Computed properties of Pb2La2ZnW2O12 (R-3)

This crystal was derived from Ba2La2ZnW2O12 (R-3) by replacing Ba by Pb.

Structure relaxed by HSE06 in the program VASP. Relaxed separately: r2SCAN (VASP) and the machine-learned potential CHGNet 0.3.0.

Computing times, on virtual CPUs of a shared Intel Xeon server
Method | k-points | One run
HSE06 (VASP) | 2×2×2 | 6.5 min on 16 CPUs
r2SCAN (VASP) | 4×4×4 | 4.3 min on 12 CPUs
SCAN (VASP) | 4×4×4 | 9.2 min on 6 CPUs
OFR2 (VASP) | 4×4×4 | 8.1 min on 6 CPUs
HSE03 (VASP) | 2×2×2 | 3.6 min on 16 CPUs
CHGNet 0.3.0 | n/a | under 1 s on 1 CPU
One run is the wall time to compute the 19-atom cell from scratch, at fixed geometry with those k-points, plus any analysis of its bands, orbitals and charges, which differs between methods. Semilocal runs correct the energies, forces and stresses of HSE06 (VASP) for a coarse k-mesh, and a single run's time leaves them out.

Spin-orbit coupling is left out of the properties listed below, though the crystal holds Pb and W. The HSE06 k-mesh is coarse, which can put its gap about 0.1 eV off.

The crystal is trigonal (R-3). Its primitive cell in POSCAR format:
Pb2La2ZnW2O12
1.0
2.8322 4.9055 0
-2.8322 4.9055 0
0 -3.2703 8.9954
O Zn Pb La W
12 1 2 2 2
Direct
0.3222 0.449 0.6441
0.6778 0.551 0.3559
0.449 0.8729 0.6441
0.551 0.1271 0.3559
0.8729 0.3222 0.6441
0.1271 0.6778 0.3559
0.1481 0.2959 0.1154
0.8519 0.7041 0.8846
0.2959 0.6714 0.1154
0.7041 0.3286 0.8846
0.6714 0.1481 0.1154
0.3286 0.8519 0.8846
0 0 0
0.8561 0.8561 0.5684
0.1439 0.1439 0.4316
0.7082 0.7082 0.1245
0.2918 0.2918 0.8755
0.5815 0.5815 0.7444
0.4185 0.4185 0.2556

Zn has 6 O at 2.12 Å; Pb has 6 O at 2.57 Å; W has 6 O at 1.87 to 1.98 Å.

Property | HSE06 | r2SCAN | CHGNet 0.3.0
Band gap (eV) | 4.09 | 3.17 | n/a
Formation energy (eV/atom) | −2.335 | −2.532 | n/a
Volume per atom (Å³) | 13.16 | 13.14 | 13.77
Bulk modulus (GPa) | n/a | n/a | 70
Harmonic-mean hole mass (m_e) | n/a | 1.43 | n/a

In HSE06 the valence edge is mainly O p.

At 0 K, CHGNet 0.3.0 finds no imaginary vibration in a supercell of 76 atoms.